Relaxed structures: Au4In5Sn3

In Au4In5Sn3, a fraction x of the Au atoms was replaced by Cu. Every composition used one cell of 12 atoms with 4 of these sites, and the atoms and the lattice relaxed.

Au4In5Sn3 (I-42m), relaxed in PBEsol:
{"group": "I-42m", "cell": {"a": 6.59, "c": 13.173}, "sites": [["Au", "8i", 0.2493, 0.2493, 0.3754], ["In", "2a", 0, 0, 0], ["In", "4c", 0, 0.5, 0], ["In", "4e", 0, 0, 0.2477], ["Sn", "2b", 0, 0, 0.5], ["Sn", "4d", 0, 0.5, 0.25]]}

Au4In5Sn3 (I-42m), relaxed in HSE06:
{"group": "I-42m", "cell": {"a": 6.633, "c": 13.273}, "sites": [["Au", "8i", 0.2491, 0.2491, 0.3754], ["In", "2a", 0, 0, 0], ["In", "4c", 0, 0.5, 0], ["In", "4e", 0, 0, 0.2476], ["Sn", "2b", 0, 0, 0.5], ["Sn", "4d", 0, 0.5, 0.25]]}

Au4In5Sn3 (I-42m), relaxed in HSE12s:
{"group": "I-42m", "cell": {"a": 6.63, "c": 13.272}, "sites": [["Au", "8i", 0.2492, 0.2492, 0.3754], ["In", "2a", 0, 0, 0], ["In", "4c", 0, 0.5, 0], ["In", "4e", 0, 0, 0.2476], ["Sn", "2b", 0, 0, 0.5], ["Sn", "4d", 0, 0.5, 0.25]]}

CuAu3In5Sn3 (Cm), relaxed in PBEsol:
{"group": "Cm", "cell": {"a": 9.221, "b": 9.214, "c": 7.985, "beta": 125.22}, "sites": [["Au", "2a", 0.1262, 0, 0.7518], ["Au", "4b", 0.1252, 0.2511, 0.2493], ["Cu", "2a", 0.1221, 0.5, 0.749], ["In", "2a", 0.2497, 0.5, 0.5105], ["In", "2a", 0.2546, 0, 0.5004], ["In", "2a", 0.4899, 0.5, 0.994], ["In", "4b", 0.2484, 0.2562, 0.995], ["Sn", "2a", 0.0036, 0.5, 0.9929], ["Sn", "4b", 0.0033, 0.2571, 0.5065]]}

CuAu3In5Sn3 (Cm), relaxed in HSE06:
{"group": "Cm", "cell": {"a": 9.291, "b": 9.291, "c": 8.05, "beta": 125.21}, "sites": [["Au", "2a", 0.1263, 0, 0.7516], ["Au", "4b", 0.1252, 0.2511, 0.2494], ["Cu", "2a", 0.122, 0.5, 0.7489], ["In", "2a", 0.2499, 0.5, 0.5098], ["In", "2a", 0.254, 0, 0.4998], ["In", "2a", 0.4909, 0.5, 0.9945], ["In", "4b", 0.2485, 0.2557, 0.9955], ["Sn", "2a", 0.0034, 0.5, 0.9936], ["Sn", "4b", 0.0031, 0.2565, 0.5059]]}

Cu2Au2In5Sn3 (Fmm2), relaxed in PBEsol:
{"group": "Fmm2", "cell": {"a": 9.069, "b": 9.099, "c": 13.009}, "sites": [["Au", "8d", 0.2487, 0, 0.3752], ["Cu", "8c", 0, 0.2479, 0.6252], ["In", "4a", 0, 0, 0.0061], ["In", "4a", 0, 0, 0.2417], ["In", "4a", 0, 0, 0.7472], ["In", "8b", 0.25, 0.25, 0.0049], ["Sn", "4a", 0, 0, 0.5069], ["Sn", "8b", 0.25, 0.25, 0.2438]]}

Cu2Au2In5Sn3 (Fmm2), relaxed in HSE06:
{"group": "Fmm2", "cell": {"a": 9.166, "b": 9.188, "c": 13.102}, "sites": [["Au", "8d", 0.2486, 0, 0.3752], ["Cu", "8c", 0, 0.2477, 0.6253], ["In", "4a", 0, 0, 0.0055], ["In", "4a", 0, 0, 0.2423], ["In", "4a", 0, 0, 0.7477], ["In", "8b", 0.25, 0.25, 0.0043], ["Sn", "4a", 0, 0, 0.5062], ["Sn", "8b", 0.25, 0.25, 0.2444]]}

Cu2Au2In5Sn3 (Fmm2), relaxed in HSE12s:
{"group": "Fmm2", "cell": {"a": 9.174, "b": 9.194, "c": 13.105}, "sites": [["Au", "8d", 0.2487, 0, 0.3752], ["Cu", "8c", 0, 0.2478, 0.6253], ["In", "4a", 0, 0, 0.0054], ["In", "4a", 0, 0, 0.2425], ["In", "4a", 0, 0, 0.7478], ["In", "8b", 0.25, 0.25, 0.0042], ["Sn", "4a", 0, 0, 0.5059], ["Sn", "8b", 0.25, 0.25, 0.2445]]}

Cu3AuIn5Sn3 (Cm), relaxed in PBEsol:
{"group": "Cm", "cell": {"a": 9.003, "b": 9.017, "c": 7.817, "beta": 125.14}, "sites": [["Au", "2a", 0.1248, 0.5, 0.7514], ["Cu", "2a", 0.1271, 0, 0.7488], ["Cu", "4b", 0.1248, 0.2522, 0.2504], ["In", "2a", 0.0096, 0, 0.006], ["In", "2a", 0.2402, 0, 0.489], ["In", "2a", 0.2557, 0.5, 0.4999], ["In", "4b", 0.2514, 0.2437, 0.0049], ["Sn", "2a", 0.496, 0, 0.0066], ["Sn", "4b", 0.4971, 0.257, 0.4939]]}

Cu3AuIn5Sn3 (Cm), relaxed in HSE06:
{"group": "Cm", "cell": {"a": 9.092, "b": 9.105, "c": 7.897, "beta": 125.07}, "sites": [["Au", "2a", 0.1247, 0.5, 0.7512], ["Cu", "2a", 0.1271, 0, 0.7487], ["Cu", "4b", 0.1249, 0.2523, 0.2505], ["In", "2a", 0.009, 0, 0.0057], ["In", "2a", 0.2409, 0, 0.4898], ["In", "2a", 0.2556, 0.5, 0.5], ["In", "4b", 0.2513, 0.2439, 0.0045], ["Sn", "2a", 0.4959, 0, 0.0061], ["Sn", "4b", 0.4972, 0.2568, 0.4943]]}

Cu4In5Sn3 (I-42m), relaxed in PBEsol:
{"group": "I-42m", "cell": {"a": 6.291, "c": 12.642}, "sites": [["Cu", "8i", 0.2477, 0.2477, 0.3748], ["In", "2a", 0, 0, 0], ["In", "4c", 0, 0.5, 0], ["In", "4e", 0, 0, 0.2473], ["Sn", "2b", 0, 0, 0.5], ["Sn", "4d", 0, 0.5, 0.25]]}

Cu4In5Sn3 (I-42m), relaxed in HSE06:
{"group": "I-42m", "cell": {"a": 6.36, "c": 12.796}, "sites": [["Cu", "8i", 0.2477, 0.2477, 0.3747], ["In", "2a", 0, 0, 0], ["In", "4c", 0, 0.5, 0], ["In", "4e", 0, 0, 0.2476], ["Sn", "2b", 0, 0, 0.5], ["Sn", "4d", 0, 0.5, 0.25]]}

Cu4In5Sn3 (I-42m), relaxed in HSE12s:
{"group": "I-42m", "cell": {"a": 6.37, "c": 12.819}, "sites": [["Cu", "8i", 0.2478, 0.2478, 0.3748], ["In", "2a", 0, 0, 0], ["In", "4c", 0, 0.5, 0], ["In", "4e", 0, 0, 0.2479], ["Sn", "2b", 0, 0, 0.5], ["Sn", "4d", 0, 0.5, 0.25]]}
